Relaxed structures from a DFT study of interstitial Co in GaN (P63mc)

They can include metastable forms and reference structures, such as a clean host or a free molecule. Learned potentials proposed many of the starting structures, and made any amorphous part.

A periodic cell (CoGa70N70, charge +3), relaxed in r2SCAN:
141
Lattice="9.5516 5.5146 -5.1844 3.1839 11.0292 5.1844 11.1435 -2.7573 5.1844" pbc="T T T"
Co 9.552 5.516 -4.431
N 8.05 4.65 -3.318
N 11.054 4.655 -3.315
N 9.556 7.25 -3.316
Ga 6.348 3.668 -2.609
Ga 9.553 3.6 -2.539
Ga 7.891 6.477 -2.539
Ga 11.22 6.48 -2.532
N 6.384 3.688 -0.675
N 12.725 3.694 -0.677
N 9.562 9.176 -0.676
N 1.526 0.883 -0.564
N 9.554 3.68 -0.632
N 15.932 3.674 -0.641
N 7.963 6.438 -0.633
N 11.155 6.442 -0.625
N 14.337 6.44 -0.642
N 12.745 9.199 -0.642
N 11.147 11.963 -0.642
Ga 3.196 1.848 0.029
Ga 6.372 1.847 -0.009
Ga 9.539 1.833 -0.004
Ga 12.722 1.849 -0.021
Ga 4.783 4.6 -0.009
Ga 7.962 4.6 0.006
Ga 11.146 4.603 0.01
Ga 14.327 4.61 -0.009
Ga 17.5 4.604 0.028
Ga 6.355 7.349 -0.004
Ga 9.558 7.355 0.009
Ga 12.757 7.367 0.017
Ga 15.924 7.36 0.002
Ga 7.962 10.096 -0.021
Ga 11.155 10.107 -0.01
Ga 14.334 10.114 0.002
Ga 12.736 12.857 0.028
N 4.769 -0.905 1.942
N 6.377 1.847 1.941
N 15.93 1.844 1.938
N 9.54 1.853 1.937
N 12.758 1.862 1.929
N 1.598 4.588 1.941
N 4.785 4.604 1.942
N 7.96 4.599 1.942
N 11.147 4.603 1.95
N 14.326 4.608 1.939
N 6.373 7.341 1.937
N 19.104 7.333 1.937
N 9.557 7.357 1.949
N 7.99 10.121 1.928
N 11.151 10.108 1.938
N 17.506 10.11 1.95
N 9.56 12.878 1.937
N 15.9 12.882 1.938
N 3.208 1.855 1.962
N 17.489 4.605 1.963
N 12.744 7.361 1.96
N 15.92 7.359 1.952
N 14.331 10.111 1.952
N 12.73 12.848 1.963
Ga 11.149 0.977 2.521
Ga 6.419 9.172 2.521
Ga 4.803 0.933 2.599
Ga 7.963 0.928 2.59
Ga 14.325 0.92 2.587
Ga 3.207 3.697 2.599
Ga 6.374 3.683 2.593
Ga 9.55 3.69 2.58
Ga 12.743 3.697 2.586
Ga 15.893 3.683 2.596
Ga 4.782 6.437 2.59
Ga 7.969 6.43 2.58
Ga 11.151 6.441 2.592
Ga 14.331 6.442 2.599
Ga 17.497 6.448 2.6
Ga 20.7 6.46 2.574
Ga 9.57 9.191 2.586
Ga 12.742 9.195 2.599
Ga 15.916 9.192 2.596
Ga 19.095 9.188 2.58
Ga 7.958 11.95 2.586
Ga 11.134 11.926 2.597
Ga 14.329 11.932 2.6
Ga 17.502 11.946 2.581
Ga 15.942 14.701 2.574
N 7.974 0.907 4.544
N 14.325 0.908 4.539
N 11.154 1.076 4.48
N 6.371 3.68 4.542
N 9.547 3.699 4.53
N 12.756 3.709 4.538
N 15.91 3.675 4.543
N 7.976 6.421 4.529
N 11.151 6.441 4.547
N 17.507 6.428 4.549
N 4.771 6.455 4.545
N 6.507 9.124 4.48
N 9.589 9.195 4.538
N 19.079 9.169 4.532
N 11.135 11.944 4.544
N 17.479 11.941 4.533
N 20.559 11.871 4.477
N 7.947 11.955 4.539
N 14.319 11.95 4.549
N 9.623 -1.877 4.624
N 14.334 6.446 4.558
N 12.747 9.194 4.558
N 15.915 9.191 4.555
N 3.185 9.276 4.625
Ga 22.063 12.741 5.048
Ga 11.148 -0.659 5.054
Ga 5.002 9.988 5.052
Ga 9.52 1.892 5.174
Ga 12.781 1.899 5.177
Ga 7.96 4.598 5.181
Ga 11.145 4.6 5.162
Ga 14.335 4.619 5.195
Ga 6.397 7.302 5.173
Ga 9.553 7.357 5.162
Ga 12.738 7.357 5.182
Ga 15.921 7.358 5.184
Ga 20.662 10.049 5.174
Ga 8.033 10.124 5.177
Ga 11.166 10.11 5.195
Ga 14.33 10.113 5.183
Ga 17.499 10.104 5.181
Ga 19.032 12.872 5.174
N 11.137 4.574 7.115
N 9.526 7.363 7.115
N 14.327 4.612 7.165
N 12.723 7.349 7.166
N 15.932 7.35 7.166
N 11.154 10.107 7.166
N 14.328 10.127 7.165
N 17.501 10.106 7.154
Ga 11.095 6.409 7.701
Ga 12.73 3.684 7.775
Ga 14.327 6.449 7.763
Ga 9.552 9.188 7.776
Ga 12.746 9.188 7.764
Ga 15.909 9.189 7.76

A periodic cell (CoGa70N70, charge +1, atomic moments summing to 2 μB), relaxed in r2SCAN:
141
Lattice="9.5516 5.5146 -5.1844 3.1839 11.0292 5.1844 11.1435 -2.7573 5.1844" pbc="T T T"
N 7.962 4.596 -3.229
N 11.144 4.603 -3.222
N 9.543 7.357 -3.235
Ga 6.375 3.673 -2.591
Ga 9.549 3.678 -2.603
Ga 7.96 6.434 -2.589
Ga 11.143 6.461 -2.626
N 11.146 6.514 -0.675
N 1.589 0.919 -0.637
N 6.364 3.674 -0.637
N 9.544 3.681 -0.631
N 12.745 3.681 -0.633
N 15.922 3.673 -0.638
N 7.96 6.436 -0.637
N 14.327 6.436 -0.638
N 9.549 9.201 -0.648
N 12.742 9.205 -0.642
N 11.146 11.949 -0.637
Ga 9.433 1.77 -0.102
Ga 11.146 4.73 -0.099
Ga 3.18 1.84 -0.003
Ga 6.332 1.838 -0.002
Ga 4.775 4.601 0.005
Ga 7.944 4.605 0.004
Ga 14.343 4.604 0.004
Ga 17.514 4.593 0.005
Ga 6.366 7.357 0
Ga 9.535 7.379 -0.001
Ga 12.755 7.382 0
Ga 15.919 7.356 0.005
Ga 7.96 10.11 -0.005
Ga 11.142 10.11 -0.009
Ga 14.33 10.116 0.002
Ga 12.736 12.868 -0.002
Co 11.139 2.755 1.118
N 3.187 1.848 1.946
N 6.355 1.837 1.949
N 9.549 7.356 1.949
N 7.959 10.11 1.948
N 11.141 10.1 1.942
N 17.51 10.101 1.949
N 9.541 12.871 1.942
N 4.774 -0.92 1.953
N 9.506 1.812 1.952
N 12.777 1.818 1.952
N 15.93 1.839 1.951
N 1.59 4.597 1.955
N 4.771 4.602 1.954
N 7.935 4.608 1.955
N 11.147 4.642 1.951
N 14.353 4.61 1.954
N 17.517 4.596 1.955
N 6.365 7.357 1.952
N 12.741 7.362 1.951
N 15.922 7.358 1.955
N 19.098 7.351 1.95
N 14.329 10.113 1.956
N 12.73 12.865 1.961
N 15.926 12.864 1.962
Ga 11.143 0.841 2.65
Ga 4.765 0.918 2.594
Ga 7.924 0.899 2.599
Ga 14.36 0.904 2.601
Ga 3.183 3.685 2.593
Ga 6.349 3.675 2.593
Ga 9.483 3.715 2.65
Ga 15.936 3.676 2.597
Ga 4.778 6.438 2.598
Ga 7.952 6.449 2.594
Ga 14.335 6.449 2.597
Ga 17.509 6.433 2.594
Ga 20.691 6.438 2.587
Ga 11.146 6.469 2.601
Ga 6.369 9.192 2.591
Ga 9.546 9.193 2.588
Ga 12.736 9.199 2.593
Ga 15.919 9.192 2.595
Ga 19.105 9.186 2.587
Ga 7.959 11.943 2.589
Ga 11.119 11.935 2.552
Ga 14.327 11.946 2.581
Ga 17.534 11.935 2.558
Ga 15.922 14.707 2.58
Ga 12.806 3.717 2.652
N 9.549 -1.841 4.544
N 7.953 0.915 4.545
N 14.33 0.92 4.546
N 6.365 3.674 4.544
N 15.921 3.676 4.547
N 7.959 6.43 4.547
N 11.147 6.434 4.546
N 14.329 6.434 4.547
N 17.512 6.433 4.544
N 6.367 9.19 4.547
N 9.54 9.179 4.54
N 12.732 9.188 4.547
N 15.922 9.189 4.547
N 19.111 9.182 4.537
N 7.944 11.942 4.54
N 11.072 11.906 4.506
N 17.582 11.909 4.51
N 20.711 11.945 4.542
N 11.143 0.915 4.567
N 9.549 3.677 4.566
N 12.743 3.68 4.57
N 4.779 6.436 4.552
N 3.189 9.191 4.552
N 14.328 11.938 4.554
Ga 16.037 12.802 5.085
Ga 11.137 -0.932 5.192
Ga 9.542 1.832 5.191
Ga 12.742 1.836 5.194
Ga 7.946 4.596 5.191
Ga 11.145 4.602 5.194
Ga 14.342 4.604 5.204
Ga 9.552 7.348 5.181
Ga 12.74 7.349 5.19
Ga 15.922 7.349 5.185
Ga 6.369 7.355 5.184
Ga 4.779 10.11 5.184
Ga 7.957 10.108 5.183
Ga 11.126 10.079 5.183
Ga 14.328 10.091 5.189
Ga 17.526 10.083 5.184
Ga 20.694 10.109 5.176
Ga 19.138 12.869 5.185
Ga 22.294 12.867 5.186
N 11.143 4.594 7.14
N 14.33 4.598 7.148
N 12.739 7.346 7.139
N 15.922 7.349 7.137
N 9.562 7.351 7.13
N 11.136 10.1 7.134
N 14.326 10.083 7.14
N 17.513 10.107 7.134
Ga 12.737 3.678 7.78
Ga 11.15 6.43 7.777
Ga 14.332 6.435 7.783
Ga 9.546 9.183 7.778
Ga 12.725 9.176 7.778
Ga 15.929 9.178 7.779

A periodic cell (CoGa70N70, atomic moments summing to 1 μB), relaxed in r2SCAN:
141
Lattice="9.5516 5.5146 -5.1844 3.1839 11.0292 5.1844 11.1435 -2.7573 5.1844" pbc="T T T"
Co 9.557 5.723 -3.546
N 9.533 7.534 -3.295
N 7.914 4.5 -3.243
N 11.186 4.492 -3.244
Ga 6.338 3.642 -2.585
Ga 9.549 3.577 -2.524
Ga 7.81 6.466 -2.47
Ga 11.295 6.463 -2.468
N 1.621 0.929 -0.69
N 6.362 3.667 -0.632
N 9.55 3.658 -0.6
N 12.74 3.67 -0.638
N 15.917 3.674 -0.637
N 7.927 6.44 -0.565
N 11.178 6.441 -0.563
N 14.338 6.431 -0.629
N 9.551 9.198 -0.631
N 12.739 9.19 -0.631
N 11.14 11.942 -0.638
Ga 3.185 1.834 -0.002
Ga 6.37 1.829 0.007
Ga 9.551 1.814 0.013
Ga 12.744 1.832 -0.007
Ga 4.774 4.592 0.008
Ga 7.95 4.581 0.016
Ga 11.151 4.58 0.013
Ga 14.328 4.591 0.004
Ga 17.514 4.59 -0.004
Ga 6.332 7.368 0.038
Ga 9.55 7.36 0
Ga 12.77 7.368 0.043
Ga 15.93 7.352 0.006
Ga 7.956 10.115 0.001
Ga 11.143 10.109 0.007
Ga 14.333 10.11 0.005
Ga 12.734 12.858 -0.003
N 12.742 1.84 1.942
N 17.509 10.112 1.949
N 15.932 12.844 1.949
N 4.786 -0.923 1.958
N 6.387 1.837 1.959
N 9.551 1.835 1.955
N 15.911 1.833 1.953
N 3.239 1.854 1.96
N 1.609 4.623 1.955
N 4.783 4.599 1.959
N 7.956 4.592 1.962
N 11.138 4.591 1.958
N 14.31 4.596 1.954
N 17.455 4.609 1.955
N 9.548 7.35 1.951
N 6.357 7.357 1.974
N 12.743 7.354 1.98
N 15.916 7.355 1.956
N 19.089 7.381 1.95
N 7.954 10.104 1.951
N 11.139 10.095 1.957
N 14.329 10.099 1.954
N 9.537 12.841 1.952
N 12.733 12.82 1.951
Ga 4.813 0.912 2.602
Ga 7.97 0.912 2.599
Ga 11.15 0.928 2.57
Ga 14.322 0.913 2.593
Ga 3.192 3.695 2.601
Ga 6.369 3.673 2.6
Ga 9.547 3.673 2.594
Ga 12.726 3.673 2.593
Ga 15.884 3.667 2.596
Ga 4.771 6.435 2.602
Ga 7.956 6.434 2.59
Ga 11.14 6.432 2.588
Ga 14.332 6.43 2.599
Ga 17.509 6.45 2.593
Ga 20.695 6.512 2.604
Ga 6.363 9.195 2.594
Ga 9.543 9.184 2.592
Ga 12.736 9.194 2.6
Ga 15.922 9.191 2.59
Ga 19.101 9.208 2.588
Ga 7.95 11.936 2.595
Ga 11.129 11.929 2.591
Ga 14.339 11.933 2.588
Ga 17.522 11.943 2.587
Ga 15.948 14.672 2.594
N 9.527 -1.831 4.492
N 14.329 0.918 4.549
N 11.148 0.954 4.51
N 9.549 3.679 4.543
N 12.732 3.676 4.541
N 15.913 3.671 4.547
N 7.959 6.433 4.542
N 11.139 6.431 4.538
N 14.329 6.428 4.545
N 17.511 6.433 4.544
N 3.183 9.146 4.49
N 6.367 9.192 4.539
N 9.544 9.188 4.542
N 12.732 9.192 4.547
N 15.923 9.191 4.54
N 19.105 9.191 4.538
N 11.143 11.943 4.542
N 14.332 11.946 4.542
N 17.519 11.947 4.537
N 20.696 11.944 4.533
N 7.965 0.917 4.551
N 6.369 3.673 4.55
N 4.778 6.426 4.551
N 7.964 11.944 4.55
Ga 11.144 -0.885 5.093
Ga 22.308 12.859 5.149
Ga 9.555 1.843 5.183
Ga 12.739 1.842 5.187
Ga 7.96 4.598 5.183
Ga 11.142 4.596 5.181
Ga 14.32 4.589 5.179
Ga 12.732 7.349 5.169
Ga 6.367 7.356 5.181
Ga 9.55 7.352 5.181
Ga 15.917 7.354 5.174
Ga 4.753 10.103 5.151
Ga 7.953 10.107 5.188
Ga 11.133 10.106 5.177
Ga 14.328 10.107 5.175
Ga 17.517 10.112 5.174
Ga 20.694 10.111 5.184
Ga 19.11 12.864 5.183
N 11.146 4.6 7.132
N 14.332 4.59 7.123
N 12.735 7.349 7.116
N 9.556 7.353 7.132
N 15.921 7.352 7.12
N 11.136 10.113 7.122
N 14.329 10.114 7.124
N 17.52 10.113 7.121
Ga 14.328 6.428 7.742
Ga 12.728 9.19 7.74
Ga 15.93 9.192 7.742
Ga 12.742 3.695 7.779
Ga 11.147 6.436 7.769
Ga 9.56 9.185 7.779

A periodic cell (CoGa70N70, charge +2, atomic moments summing to 2.9 μB), relaxed in r2SCAN:
141
Lattice="9.5516 5.5146 -5.1844 3.1839 11.0292 5.1844 11.1435 -2.7573 5.1844" pbc="T T T"
Co 9.562 5.525 -4.133
N 7.978 4.606 -3.243
N 11.119 4.612 -3.244
N 9.554 7.324 -3.245
Ga 6.348 3.666 -2.594
Ga 9.551 3.566 -2.504
Ga 7.862 6.49 -2.503
Ga 11.248 6.494 -2.497
N 6.373 3.679 -0.652
N 12.731 3.686 -0.657
N 9.558 9.182 -0.658
N 1.591 0.918 -0.629
N 9.553 3.672 -0.604
N 15.92 3.674 -0.639
N 7.957 6.437 -0.605
N 11.157 6.441 -0.598
N 14.333 6.437 -0.637
N 12.742 9.193 -0.637
N 11.143 11.949 -0.639
Ga 6.373 1.841 0
Ga 9.544 1.819 0.013
Ga 12.731 1.844 -0.014
Ga 3.206 1.851 0.007
Ga 4.78 4.599 0
Ga 7.951 4.591 0.02
Ga 11.153 4.594 0.021
Ga 14.325 4.604 0.001
Ga 17.495 4.605 0.007
Ga 6.347 7.356 0.013
Ga 9.555 7.362 0.021
Ga 12.761 7.368 0.033
Ga 15.922 7.358 0.007
Ga 7.963 10.104 -0.014
Ga 11.15 10.105 0
Ga 14.334 10.11 0.008
Ga 12.735 12.849 0.007
N 4.775 -0.91 1.949
N 6.379 1.842 1.95
N 15.922 1.84 1.946
N 12.749 1.853 1.936
N 1.598 4.592 1.949
N 14.323 4.604 1.949
N 19.106 7.343 1.944
N 7.979 10.116 1.936
N 11.147 10.104 1.949
N 9.554 12.871 1.946
N 15.912 12.877 1.944
N 9.545 1.844 1.952
N 3.216 1.857 1.955
N 4.784 4.604 1.95
N 7.955 4.594 1.955
N 11.143 4.598 1.959
N 17.483 4.609 1.956
N 6.369 7.346 1.952
N 9.552 7.353 1.959
N 12.741 7.357 1.972
N 15.92 7.358 1.958
N 14.332 10.109 1.958
N 17.511 10.111 1.952
N 12.733 12.838 1.955
Ga 11.151 0.958 2.543
Ga 6.404 9.18 2.543
Ga 4.805 0.925 2.601
Ga 7.962 0.92 2.594
Ga 14.326 0.92 2.587
Ga 3.203 3.7 2.601
Ga 6.368 3.678 2.598
Ga 9.547 3.684 2.589
Ga 12.737 3.687 2.591
Ga 15.893 3.677 2.595
Ga 4.777 6.437 2.594
Ga 7.963 6.428 2.589
Ga 11.147 6.437 2.599
Ga 14.332 6.439 2.601
Ga 17.502 6.452 2.597
Ga 20.7 6.457 2.586
Ga 9.56 9.189 2.591
Ga 12.741 9.194 2.601
Ga 15.921 9.193 2.596
Ga 19.101 9.191 2.583
Ga 7.959 11.948 2.587
Ga 11.13 11.927 2.594
Ga 14.338 11.933 2.597
Ga 17.509 11.948 2.584
Ga 15.942 14.7 2.586
N 7.965 0.916 4.547
N 14.329 0.919 4.542
N 11.151 1.021 4.503
N 6.369 3.677 4.547
N 9.549 3.689 4.537
N 12.746 3.693 4.541
N 15.915 3.675 4.543
N 4.776 6.439 4.547
N 7.97 6.424 4.537
N 11.147 6.435 4.55
N 17.512 6.429 4.548
N 6.46 9.146 4.503
N 9.572 9.191 4.541
N 19.092 9.176 4.534
N 7.961 11.949 4.542
N 11.14 11.945 4.543
N 17.493 11.945 4.535
N 20.607 11.897 4.502
N 14.324 11.95 4.548
N 9.565 -1.846 4.563
N 14.332 6.438 4.556
N 3.184 9.206 4.563
N 12.742 9.193 4.556
N 15.919 9.191 4.553
Ga 11.149 -0.753 5.027
Ga 4.921 10.031 5.03
Ga 22.141 12.782 5.05
Ga 9.529 1.873 5.178
Ga 12.767 1.877 5.184
Ga 7.96 4.596 5.184
Ga 11.145 4.596 5.172
Ga 14.33 4.605 5.188
Ga 6.386 7.316 5.178
Ga 9.553 7.354 5.173
Ga 12.736 7.353 5.182
Ga 15.921 7.355 5.182
Ga 8.008 10.118 5.184
Ga 11.153 10.108 5.189
Ga 14.33 10.111 5.182
Ga 17.51 10.109 5.175
Ga 20.675 10.069 5.181
Ga 19.058 12.87 5.181
N 11.143 4.582 7.123
N 14.327 4.599 7.146
N 12.728 7.349 7.15
N 9.539 7.36 7.123
N 11.145 10.11 7.146
N 17.513 10.112 7.135
N 15.929 7.35 7.151
N 14.329 10.121 7.152
Ga 11.113 6.417 7.726
Ga 15.926 9.196 7.748
Ga 12.733 3.68 7.777
Ga 14.326 6.433 7.754
Ga 9.552 9.189 7.777
Ga 12.733 9.191 7.755

A periodic cell (CoGa36N36, charge +1, atomic moments summing to 2 μB), relaxed in r2SCAN:
73
Lattice="9.5516 0 0 4.7758 8.2719 0 0 0 10.3689" pbc="T T T"
Ga 3.192 1.852 0.018
Ga 6.359 1.852 0.019
Ga 4.774 4.596 0.018
Ga 7.953 4.601 0.018
Ga 11.146 4.6 0.017
Ga 9.55 7.367 0.018
Co 9.538 0 1.163
N 3.197 1.853 1.968
N 6.346 1.854 1.968
N 9.55 1.887 1.968
N 4.772 4.58 1.968
N 7.954 4.6 1.968
N 11.14 4.599 1.965
N 6.401 7.337 1.97
N 12.689 7.334 1.97
N 9.545 7.358 1.967
Ga 4.772 0.923 2.617
Ga 3.179 3.682 2.616
Ga 6.364 3.682 2.618
Ga 9.547 3.707 2.624
Ga 7.976 6.426 2.625
Ga 11.116 6.425 2.624
Ga 1.654 0.963 2.67
Ga 7.887 0.962 2.671
Ga 4.77 6.361 2.672
N 1.596 0.932 4.589
N 4.775 0.929 4.563
N 7.955 0.932 4.588
N 3.185 3.686 4.563
N 6.366 3.685 4.564
N 9.55 3.687 4.565
N 4.775 6.439 4.589
N 7.959 6.442 4.567
N 11.142 6.442 4.566
Ga 3.195 1.855 5.215
Ga 6.355 1.854 5.216
Ga 9.551 1.855 5.208
Ga 4.775 4.593 5.217
Ga 7.954 4.602 5.198
Ga 11.147 4.601 5.196
Ga 6.372 7.361 5.209
Ga 9.55 7.367 5.197
Ga 12.729 7.361 5.208
N 7.948 4.597 7.142
N 11.144 4.595 7.14
N 9.545 7.365 7.141
N 3.184 1.846 7.161
N 6.359 1.846 7.162
N 9.546 1.846 7.16
N 4.77 4.596 7.163
N 6.364 7.357 7.161
N 12.726 7.356 7.161
Ga 1.592 0.928 7.777
Ga 4.771 0.923 7.798
Ga 7.95 0.927 7.779
Ga 3.178 3.681 7.798
Ga 6.362 3.682 7.798
Ga 9.546 3.697 7.757
Ga 4.77 6.434 7.779
Ga 7.967 6.431 7.757
Ga 11.123 6.429 7.755
N 1.601 0.933 9.745
N 4.776 0.924 9.75
N 7.952 0.931 9.75
N 9.549 3.74 9.707
N 8.006 6.413 9.708
N 11.092 6.413 9.705
N 3.181 3.687 9.75
N 6.368 3.686 9.751
N 4.774 6.436 9.75
Ga 9.554 1.957 10.286
Ga 6.466 7.308 10.286
Ga 12.632 7.303 10.28

A periodic cell (CoGa36N36, charge +3), relaxed in HSE06:
73
Lattice="9.5516 0 0 4.7758 8.2719 0 0 0 10.3689" pbc="T T T"
Ga 3.201 1.846 0.041
Ga 6.365 1.846 0.041
Ga 4.783 4.587 0.042
Co 4.778 8.268 0.795
N 9.559 1.715 1.881
N 7.957 4.59 1.94
N 11.152 4.588 1.939
N 6.268 7.416 1.881
N 9.554 7.359 1.938
N 12.842 7.411 1.876
N 3.199 1.843 1.976
N 6.361 1.843 1.976
N 4.78 4.581 1.977
Ga 4.779 0.928 2.625
Ga 3.196 3.67 2.626
Ga 6.363 3.67 2.626
Ga 9.553 3.691 2.588
Ga 7.977 6.421 2.587
Ga 11.126 6.42 2.589
Ga 1.664 0.958 2.68
Ga 7.895 0.957 2.68
Ga 4.779 6.354 2.681
N 9.558 3.66 4.512
N 7.95 6.444 4.512
N 11.164 6.444 4.513
N 1.603 0.924 4.589
N 4.783 0.932 4.563
N 7.963 0.923 4.589
N 3.2 3.674 4.564
N 6.365 3.673 4.564
N 4.782 6.431 4.59
Ga 3.199 1.846 5.228
Ga 6.366 1.845 5.229
Ga 9.558 1.841 5.208
Ga 4.783 4.587 5.229
Ga 7.957 4.592 5.156
Ga 11.159 4.591 5.156
Ga 6.375 7.355 5.207
Ga 9.557 7.366 5.155
Ga 12.74 7.354 5.209
N 7.95 4.586 7.099
N 11.156 4.585 7.099
N 9.553 7.363 7.098
N 3.176 1.83 7.188
N 6.381 1.829 7.19
N 9.553 1.839 7.171
N 4.778 4.607 7.191
N 6.373 7.349 7.17
N 12.734 7.348 7.172
Ga 9.553 3.71 7.695
Ga 7.992 6.413 7.694
Ga 11.114 6.413 7.694
Ga 1.584 0.911 7.775
Ga 4.778 0.913 7.783
Ga 7.973 0.911 7.776
Ga 3.183 3.676 7.784
Ga 6.373 3.676 7.785
Ga 4.778 6.445 7.776
N 4.783 0.922 9.745
N 3.193 3.677 9.745
N 6.372 3.676 9.746
N 9.556 3.792 9.657
N 8.065 6.375 9.656
N 11.05 6.376 9.655
N 1.528 0.879 9.827
N 8.038 0.876 9.831
N 4.78 6.521 9.832
Ga 9.56 2.076 10.243
Ga 6.582 7.238 10.241
Ga 12.534 7.235 10.237
Ga 7.951 4.588 10.364
Ga 11.163 4.588 10.362
Ga 9.557 7.37 10.361

A periodic cell (CoGa36N36, charge +2, net moment 3 μB), relaxed in HSE06:
73
Lattice="9.5516 0 0 4.7758 8.2719 0 0 0 10.3689" pbc="T T T"
Ga 3.2 1.845 0.008
Ga 6.368 1.844 0.01
Ga 4.783 4.589 0.009
Ga 7.955 4.591 0
Co 0.015 0.007 1.056
N 9.553 1.802 1.944
N 7.959 4.592 1.946
N 11.147 4.591 1.945
N 6.339 7.367 1.942
N 9.553 7.352 1.945
N 12.762 7.364 1.941
N 3.203 1.845 1.958
N 6.352 1.846 1.958
N 4.778 4.572 1.958
Ga 4.778 0.918 2.606
Ga 3.186 3.674 2.606
Ga 6.368 3.674 2.607
Ga 9.553 3.687 2.59
Ga 7.972 6.426 2.59
Ga 11.133 6.424 2.592
Ga 1.691 0.973 2.701
Ga 7.866 0.968 2.696
Ga 4.774 6.323 2.696
N 4.783 0.927 4.549
N 3.196 3.675 4.549
N 9.558 3.67 4.528
N 7.959 6.439 4.528
N 11.155 6.438 4.528
N 1.606 0.925 4.599
N 7.959 0.925 4.597
N 6.368 3.674 4.55
N 4.782 6.426 4.596
Ga 6.357 1.849 5.219
Ga 3.209 1.851 5.218
Ga 9.557 1.85 5.206
Ga 4.782 4.578 5.219
Ga 7.96 4.594 5.163
Ga 11.155 4.594 5.164
Ga 6.382 7.348 5.206
Ga 12.732 7.349 5.204
Ga 9.558 7.361 5.164
N 7.952 4.588 7.108
N 11.155 4.587 7.109
N 9.553 7.361 7.109
N 3.19 1.838 7.161
N 6.369 1.837 7.164
N 9.553 1.841 7.16
N 4.778 4.591 7.164
N 6.374 7.347 7.16
N 12.733 7.347 7.157
Ga 9.553 3.705 7.715
Ga 7.988 6.416 7.715
Ga 11.122 6.418 7.716
Ga 1.6 0.92 7.756
Ga 4.778 0.914 7.782
Ga 7.959 0.916 7.761
Ga 3.184 3.676 7.782
Ga 6.372 3.676 7.782
Ga 4.776 6.429 7.761
N 1.586 0.913 9.749
N 4.784 0.92 9.739
N 3.191 3.68 9.738
N 6.376 3.678 9.738
N 9.557 3.763 9.675
N 8.039 6.392 9.675
N 11.079 6.394 9.674
N 7.986 0.908 9.756
N 4.782 6.458 9.756
Ga 9.561 2 10.209
Ga 6.514 7.276 10.21
Ga 12.599 7.271 10.231
Ga 11.16 4.592 10.367
Ga 9.558 7.366 10.366

A periodic cell (CoGa36N36, charge +1, net moment 2 μB), relaxed in HSE06:
73
Lattice="9.5516 0 0 4.7758 8.2719 0 0 0 10.3689" pbc="T T T"
Ga 6.366 1.855 0.021
Ga 4.779 4.607 0.029
Ga 7.951 4.607 0.029
Ga 6.365 7.353 0.029
Ga 9.541 7.356 0.023
Ga 12.742 7.357 0.022
Co 11.143 2.766 0.968
N 3.197 1.829 1.984
N 6.363 1.844 1.968
N 9.532 1.834 1.984
N 4.779 4.606 1.98
N 7.943 4.606 1.98
N 11.135 4.626 1.986
N 6.362 7.345 1.98
N 9.546 7.358 1.969
N 12.731 7.358 1.969
Ga 4.781 0.92 2.616
Ga 7.947 0.921 2.615
Ga 6.362 3.682 2.618
Ga 4.771 6.439 2.618
Ga 7.955 6.439 2.618
Ga 11.139 6.452 2.618
Ga 1.587 0.866 2.667
Ga 3.228 3.711 2.669
Ga 9.497 3.713 2.668
N 1.592 0.923 4.594
N 4.776 0.928 4.565
N 7.96 0.929 4.564
N 3.187 3.688 4.594
N 6.367 3.69 4.568
N 9.547 3.688 4.594
N 4.779 6.44 4.568
N 7.956 6.441 4.568
N 11.144 6.443 4.566
Ga 3.188 1.843 5.21
Ga 9.546 1.844 5.21
Ga 6.367 1.853 5.186
Ga 4.783 4.609 5.221
Ga 7.949 4.61 5.221
Ga 11.142 4.611 5.211
Ga 6.366 7.35 5.221
Ga 9.546 7.359 5.187
Ga 12.74 7.36 5.187
N 6.362 1.851 7.136
N 9.538 7.353 7.137
N 12.737 7.353 7.137
N 3.18 1.841 7.17
N 9.544 1.841 7.17
N 4.77 4.6 7.172
N 7.952 4.6 7.171
N 11.137 4.603 7.17
N 6.362 7.355 7.172
Ga 4.789 0.913 7.743
Ga 7.936 0.914 7.743
Ga 11.138 6.46 7.743
Ga 1.587 0.921 7.788
Ga 3.179 3.682 7.791
Ga 6.362 3.681 7.797
Ga 9.544 3.683 7.788
Ga 4.769 6.439 7.797
Ga 7.955 6.439 7.797
N 4.837 0.891 9.701
N 7.897 0.892 9.702
N 11.142 6.515 9.702
N 1.591 0.926 9.765
N 3.182 3.684 9.768
N 6.366 3.683 9.755
N 9.549 3.686 9.766
N 4.773 6.442 9.755
N 7.959 6.443 9.755
Ga 3.312 1.77 10.282
Ga 9.422 1.772 10.279
Ga 11.14 4.754 10.283
